Computed properties of ScMoN3 (Cmcm)

ScMoN3 was built from YMoN3 (Cmcm) by replacing Y by Sc.

Our DFT code relaxed the cell in r2SCAN, with our DFT code's soft PAW datasets, plane waves to 500 eV, Gaussian smearing of 0.02 eV. That geometry also served for the hybrid HSE06 (VASP).

Computing times, on virtual CPUs of a shared Intel Xeon server
Method | k-points | One run
r2SCAN (our DFT code) | 7×4×7 | 86 s on 1 CPU
TASK (VASP) | 7×4×7 | not given
HSE06 (VASP) | 4×2×4 | not given
One run is the wall time to compute the 10-atom cell from scratch, at fixed geometry with those k-points, plus any analysis of its bands, orbitals and charges, which differs between methods.

For the thermal conductivity, force constants were fitted to randomly displaced supercells, with k-meshes of their own, for the phonons' Boltzmann equation with three-phonon, four-phonon and isotope scattering. The crystal is perfect, ordered and at its 0 K volume, and conduction and scattering by electrons are left out. With r2SCAN or PBEsol, half of about 90 measured crystals came within a fifth and nine in ten within a factor of 2, not counting the softest and most anharmonic, for which no value is given. Heat that tunnels between modes is added, by Wigner's formula. A learned potential lacks long-range dipole forces, and is typically 10 to 25% from DFT.

Band gap (eV): r2SCAN gives 0.61, HSE06 gives 1.25
Formation energy (eV/atom): r2SCAN gives −1.016
Volume per atom (Å³): r2SCAN gives 12.10
Mean lattice thermal conductivity at 300 K (W/(m K)): r2SCAN gives 10.1

In r2SCAN the gap is indirect; the valence edge is mainly N p; the conduction edge is mainly Mo d. The machine-learned potential PET-OMAD-S disagrees on the mean lattice thermal conductivity at 300 K, giving 7.1 W/(m K).

At 0 K, r2SCAN finds no imaginary vibration at the zone centre.

The crystal is orthorhombic (Cmcm). Its primitive cell in JSON:
{"lattice_angstrom": [[3.3149, 0.0, 0.0], [0.0, 0.0, 5.7724], [1.6575, -6.322, 0.0]], "species": ["N", "N", "N", "N", "N", "N", "Sc", "Sc", "Mo", "Mo"], "fractional": [[0.004, 0.75, 0.9921], [0.996, 0.25, 0.0079], [0.337, 0.5099, 0.3261], [0.663, 0.4901, 0.6739], [0.663, 0.0099, 0.6739], [0.337, 0.9901, 0.3261], [0.1895, 0.75, 0.621], [0.8105, 0.25, 0.379], [0.4294, 0.75, 0.1411], [0.5706, 0.25, 0.8589]]}